Relaxed structures from a DFT study of S on Ge's site in GeSi (F-43m); ordered model

They can include metastable forms, forms that only their symmetry keeps from distorting, and reference structures, such as a clean host or a free molecule. Many lattices were held, and may come from another functional.

A supercell with the defect (31 Ge, 1 S and 32 Si atoms, charge +1, net moment 1 μB), relaxed in r2SCAN:
64
Lattice="0 11.1066 0 -11.1066 0 0 0 0 11.1066" pbc="T T T"
Ge -5.553 0 0
S 0 0 0
Ge -2.778 2.777 0.022
Ge -5.553 5.553 0
Ge 0 5.553 0
Ge -8.329 8.329 0.022
Si -9.684 1.423 1.423
Si -4.175 1.39 1.39
Si -6.946 4.161 1.394
Si -1.39 4.175 1.39
Si -9.717 6.931 1.391
Si -4.161 6.945 1.394
Si -6.931 9.716 1.39
Si -1.423 9.683 1.424
Ge -2.778 0.021 2.778
Ge -5.556 2.779 2.779
Ge -0.021 2.777 2.778
Ge -8.328 5.551 2.779
Ge -2.779 5.555 2.779
Ge -11.085 8.328 2.778
Ge -5.551 8.327 2.78
Ge -8.329 11.085 2.778
Si -6.946 1.393 4.162
Si -1.39 1.39 4.176
Si -9.713 4.161 4.162
Si -4.166 4.166 4.167
Si -6.94 6.94 4.167
Si -1.394 6.945 4.162
Si -9.717 9.716 4.176
Si -4.161 9.713 4.162
Ge -5.553 0 5.554
Ge 0 0 5.554
Ge -8.328 2.779 5.551
Ge -2.779 2.779 5.556
Ge -5.553 5.553 5.554
Ge 0 5.553 5.554
Ge -8.328 8.327 5.556
Ge -2.779 8.327 5.551
Si -9.717 1.39 6.932
Si -4.161 1.393 6.946
Si -6.94 4.166 6.941
Si -1.393 4.161 6.946
Si -9.713 6.945 6.946
Si -4.166 6.94 6.941
Si -6.946 9.713 6.946
Si -1.39 9.716 6.932
Ge -8.329 0.021 8.33
Ge -11.085 2.777 8.329
Ge -5.551 2.779 8.328
Ge -8.328 5.555 8.328
Ge -2.779 5.551 8.328
Ge -5.556 8.327 8.328
Ge -0.021 8.329 8.33
Ge -2.778 11.085 8.329
Si -6.931 1.39 9.717
Si -1.423 1.423 9.684
Si -9.717 4.175 9.717
Si -4.161 4.161 9.714
Si -6.946 6.945 9.714
Si -1.39 6.931 9.717
Si -9.684 9.684 9.684
Si -4.175 9.716 9.717
Ge -8.329 2.777 11.086
Ge -2.778 8.328 11.086

A supercell with the defect (107 Ge, 1 S and 108 Si atoms, charge +1, net moment 1 μB), relaxed in r2SCAN:
216
Lattice="0 16.6599 0 -16.6599 0 0 0 0 16.6599" pbc="T T T"
Ge -8.33 2.779 -0.002
Ge -13.882 8.327 0
Ge -8.338 8.339 -0.001
Ge -2.779 8.33 -0.001
Ge -16.657 11.095 0.004
Ge -11.102 11.103 0.006
Ge -13.847 13.847 0.045
Ge -8.327 13.883 0
Ge -11.096 16.657 0.003
S -16.507 16.513 0.147
Si -15.225 1.328 1.432
Si -9.714 1.389 1.39
Si -4.17 1.397 1.373
Si -12.518 4.142 1.392
Si -6.942 4.168 1.384
Si -1.397 4.166 1.372
Si -15.274 6.941 1.386
Si -9.725 6.932 1.387
Si -4.168 6.941 1.385
Si -12.489 9.708 1.39
Si -6.932 9.724 1.387
Si -1.39 9.712 1.391
Si -15.259 12.461 1.402
Si -9.708 12.488 1.39
Si -4.142 12.519 1.392
Si -1.33 15.233 1.427
Si -12.461 15.257 1.403
Si -6.942 15.273 1.387
Ge -2.746 0.029 2.748
Ge -0.026 2.744 2.748
Ge -8.327 0 2.777
Ge -11.107 2.773 2.775
Ge -5.553 2.779 2.774
Ge -13.887 5.55 2.772
Ge -8.33 5.551 2.774
Ge -2.778 5.552 2.774
Ge -11.103 8.322 2.778
Ge -5.551 8.33 2.775
Ge 0 8.327 2.777
Ge -13.869 11.086 2.791
Ge -8.322 11.103 2.778
Ge -2.773 11.107 2.775
Ge -16.617 13.85 2.81
Ge -11.085 13.868 2.792
Ge -5.551 13.888 2.772
Ge -13.847 16.615 2.812
Si -15.269 4.14 4.14
Si -4.142 15.268 4.141
Si -12.484 1.39 4.176
Si -6.94 1.39 4.162
Si -1.386 1.385 4.181
Si -9.72 4.165 4.163
Si -4.167 4.165 4.163
Si -12.496 6.935 4.165
Si -6.944 6.942 4.162
Si -1.391 6.938 4.162
Si -15.271 9.707 4.171
Si -9.716 9.714 4.166
Si -4.166 9.719 4.164
Si -12.488 12.487 4.173
Si -6.936 12.494 4.166
Si -1.392 12.484 4.176
Si -15.259 15.258 4.199
Si -9.708 15.269 4.172
Ge -5.538 0.004 5.537
Ge -8.331 2.776 5.55
Ge -0.002 5.538 5.537
Ge -5.555 5.555 5.549
Ge -2.776 8.331 5.55
Ge -13.885 2.773 5.552
Ge -2.781 2.781 5.555
Ge -11.106 5.551 5.553
Ge -13.882 8.322 5.557
Ge -8.329 8.329 5.553
Ge -16.653 11.103 5.557
Ge -11.101 11.101 5.559
Ge -5.551 11.106 5.554
Ge -13.869 13.869 5.574
Ge -8.322 13.882 5.557
Ge -2.773 13.885 5.553
Ge -16.657 16.656 5.565
Ge -11.102 16.654 5.557
Si -15.271 1.389 6.947
Si -9.723 1.39 6.939
Si -4.166 1.388 6.941
Si -12.499 4.165 6.94
Si -6.946 4.168 6.936
Si -1.389 4.165 6.941
Si -15.275 6.932 6.936
Si -9.72 6.941 6.941
Si -4.169 6.945 6.936
Si -12.496 9.714 6.945
Si -6.943 9.718 6.941
Si -1.391 9.721 6.939
Si -9.716 12.494 6.945
Si -4.166 12.496 6.941
Si -6.932 15.273 6.936
Si -1.39 15.269 6.948
Si -15.271 12.488 6.952
Si -12.489 15.27 6.952
Ge -13.882 0 8.332
Ge -8.338 0 8.321
Ge -2.779 0.001 8.33
Ge -11.11 2.776 8.328
Ge -5.559 2.779 8.322
Ge -0.001 2.778 8.33
Ge -13.885 5.552 8.329
Ge -8.332 5.555 8.328
Ge -2.779 5.559 8.322
Ge -11.106 8.329 8.331
Ge -5.554 8.332 8.328
Ge 0 8.337 8.323
Ge -13.882 11.103 8.338
Ge -8.329 11.107 8.331
Ge -2.776 11.11 8.329
Ge -11.103 13.882 8.337
Ge -5.551 13.885 8.33
Ge 0 13.882 8.333
Si -12.499 1.39 9.721
Si -6.958 1.393 9.703
Si -1.394 1.392 9.716
Si -15.276 4.167 9.719
Si -9.725 4.168 9.714
Si -4.171 4.171 9.708
Si -12.5 6.943 9.717
Si -6.945 6.944 9.716
Si -1.394 6.955 9.705
Si -15.275 9.724 9.728
Si -9.72 9.719 9.719
Si -4.169 9.723 9.715
Si -12.495 12.494 9.725
Si -6.944 12.498 9.718
Si -1.391 12.498 9.722
Si -15.274 15.273 9.719
Si -9.725 15.273 9.728
Si -4.168 15.275 9.719
Ge -11.121 0.004 11.121
Ge -5.575 0.006 11.084
Ge -0.004 0.004 11.102
Ge -13.885 2.779 11.108
Ge -8.337 2.78 11.099
Ge -2.784 2.785 11.096
Ge -11.111 5.556 11.104
Ge -5.557 5.558 11.102
Ge -0.005 5.572 11.087
Ge -13.885 8.331 11.108
Ge -8.332 8.332 11.105
Ge -2.779 8.338 11.101
Ge -11.106 11.107 11.109
Ge -5.555 11.111 11.104
Ge -0.002 11.123 11.122
Ge -13.887 13.888 11.109
Ge -8.33 13.885 11.108
Ge -2.778 13.886 11.108
Si -15.288 1.396 12.493
Si -9.719 1.389 12.494
Si -4.197 1.403 12.463
Si -12.498 4.166 12.494
Si -6.952 4.171 12.489
Si -1.403 4.193 12.467
Si -15.276 6.941 12.493
Si -9.725 6.946 12.492
Si -4.171 6.951 12.489
Si -12.499 9.72 12.495
Si -6.946 9.723 12.492
Si -1.389 9.719 12.495
Si -15.269 12.52 12.519
Si -9.72 12.497 12.495
Si -4.167 12.497 12.495
Si -12.518 15.268 12.518
Si -6.942 15.275 12.492
Si -1.397 15.287 12.494
Ge -2.822 0.009 13.839
Ge -0.01 2.815 13.845
Ge -13.909 0.027 13.913
Ge -8.33 0.001 13.881
Ge -11.103 2.782 13.877
Ge -5.564 2.785 13.875
Ge -13.885 5.552 13.881
Ge -8.337 5.56 13.879
Ge -2.784 5.564 13.875
Ge -11.11 8.332 13.883
Ge -5.559 8.338 13.88
Ge -0.001 8.33 13.881
Ge -13.885 11.108 13.887
Ge -8.332 11.11 13.884
Ge -2.781 11.105 13.879
Ge -11.107 13.885 13.887
Ge -5.553 13.885 13.881
Ge -0.025 13.912 13.916
Si -1.554 1.541 15.119
Si -12.478 1.387 15.273
Si -6.946 1.393 15.266
Si -15.288 4.167 15.264
Si -9.719 4.166 15.271
Si -4.197 4.196 15.257
Si -12.499 6.939 15.27
Si -1.394 6.944 15.267
Si -6.958 6.957 15.267
Si -15.271 9.713 15.271
Si -9.723 9.721 15.27
Si -4.166 9.719 15.271
Si -12.484 12.483 15.269
Si -6.941 12.498 15.27
Si -1.386 12.479 15.275
Si -15.225 15.228 15.332
Si -9.714 15.27 15.271
Si -4.17 15.287 15.263
Ge -13.909 2.747 16.633
Ge -2.746 13.912 16.631
Ge -5.559 0.004 16.655
Ge -2.822 2.82 16.65
Ge -11.122 5.539 16.656
Ge -5.575 5.576 16.654
Ge -0.004 5.558 16.656
Ge -5.538 11.123 16.656

A supercell with the defect (31 Ge, 1 S and 32 Si atoms, charge +1, net moment 1 μB), relaxed in HSE06 with r2SCAN's correction to the forces for the k-mesh:
64
Lattice="0 11.0927 0 -11.0927 0 0 0 0 11.0927" pbc="T T T"
Ge -5.546 0.001 -0.001
Ge -2.773 2.774 0.022
Ge -5.546 5.547 0
Ge 0.001 5.547 -0.001
Ge -8.319 8.32 0.022
Si -9.677 1.415 1.417
Si -4.171 1.387 1.389
Si -6.939 4.154 1.392
Si -1.389 4.169 1.389
Si -9.705 6.922 1.389
Si -4.156 6.937 1.392
Si -6.923 9.703 1.389
Si -1.417 9.676 1.417
Ge -2.772 0.023 2.773
Ge -5.548 2.777 2.775
Ge -0.022 2.774 2.773
Ge -8.316 5.544 2.775
Ge -2.775 5.55 2.775
Ge -11.07 8.32 2.773
Ge -5.543 8.318 2.775
Ge -8.319 11.071 2.773
Si -6.938 1.391 4.156
Si -1.389 1.387 4.171
Si -9.702 4.155 4.156
Si -4.162 4.161 4.162
Si -6.932 6.931 4.162
Si -1.392 6.937 4.156
Si -9.705 9.703 4.171
Si -4.156 9.701 4.156
Ge -5.546 0 5.546
Ge 0.001 0.001 5.546
Ge -8.316 2.776 5.543
Ge -2.775 2.777 5.548
Ge -5.546 5.547 5.546
Ge 0 5.547 5.546
Ge -8.316 8.318 5.548
Ge -2.775 8.318 5.543
Si -9.705 1.388 6.923
Si -4.156 1.391 6.938
Si -6.932 4.16 6.932
Si -1.392 4.154 6.939
Si -9.702 6.937 6.938
Si -4.162 6.931 6.932
Si -6.939 9.701 6.939
Si -1.389 9.704 6.923
Ge -8.318 0.023 8.318
Ge -11.07 2.774 8.318
Ge -5.543 2.776 8.316
Ge -8.316 5.55 8.316
Ge -2.775 5.544 8.316
Ge -5.548 8.318 8.316
Ge -0.022 8.32 8.319
Ge -2.773 11.071 8.319
Si -6.923 1.388 9.705
Si -1.417 1.415 9.677
Si -9.705 4.169 9.705
Si -4.156 4.155 9.702
Si -6.938 6.937 9.702
Si -1.389 6.922 9.705
Si -9.678 9.676 9.678
Si -4.171 9.703 9.705
S -11.09 0.002 11.09
Ge -8.318 2.774 11.07
Ge -2.772 8.32 11.07

A supercell with the defect (31 Ge, 1 S and 32 Si atoms, charge +1, net moment 1 μB), relaxed in PBEsol with r2SCAN's correction to the forces for the k-mesh:
64
Lattice="0 11.1205 0 -11.1205 0 0 0 0 11.1205" pbc="T T T"
Ge -5.559 0.001 -0.001
Ge -2.774 2.776 0.022
Ge -8.344 8.347 0.022
Si -9.706 1.415 1.404
Si -4.181 1.391 1.393
Si -6.957 4.164 1.397
Si -1.392 4.182 1.392
Si -9.73 6.94 1.393
Si -4.169 6.951 1.398
Si -6.939 9.728 1.392
Si -1.433 9.688 1.433
Ge -2.783 0.022 2.784
Ge -5.562 2.782 2.782
Ge -0.022 2.777 2.774
Ge -8.338 5.559 2.781
Ge -2.783 5.563 2.783
Ge -11.099 8.337 2.784
Ge -5.558 8.337 2.783
Ge -8.344 11.098 2.774
Si -6.958 1.393 4.163
Si -1.393 1.391 4.181
Si -9.727 4.163 4.163
Si -4.172 4.169 4.173
Si -6.951 6.948 4.172
Si -1.398 6.951 4.169
Si -9.73 9.728 4.181
Si -4.169 9.723 4.169
Ge -11.119 0.001 5.559
Ge -5.561 0.002 5.561
Ge -8.335 2.785 5.553
Ge -2.781 2.782 5.562
Ge -11.119 5.56 5.561
Ge -5.559 5.562 5.559
Ge -8.338 8.339 5.562
Ge -2.783 8.337 5.558
Si -9.727 1.394 6.936
Si -6.948 4.172 6.948
Si -1.393 9.728 6.939
Si -4.162 1.393 6.958
Si -1.397 4.163 6.957
Si -4.172 6.948 6.951
Si -9.727 6.958 6.958
Si -6.957 9.723 6.957
Ge -8.337 0.027 8.337
Ge -11.093 2.783 8.337
Ge -5.553 2.785 8.335
Ge -8.335 5.567 8.335
Ge -2.782 5.558 8.338
Ge -5.562 8.339 8.338
Ge -0.022 8.346 8.344
Ge -2.774 11.098 8.344
Si -6.936 1.394 9.727
Si -1.403 1.414 9.706
Si -9.727 4.185 9.727
Si -4.162 4.162 9.727
Si -1.393 6.939 9.73
Si -6.958 6.958 9.727
Si -9.706 9.717 9.706
Si -4.181 9.728 9.73
S 0.001 0.001 11.119
Ge -8.337 2.784 11.093
Ge -11.119 5.561 11.119
Ge -5.561 5.56 11.119
Ge -2.783 8.337 11.099
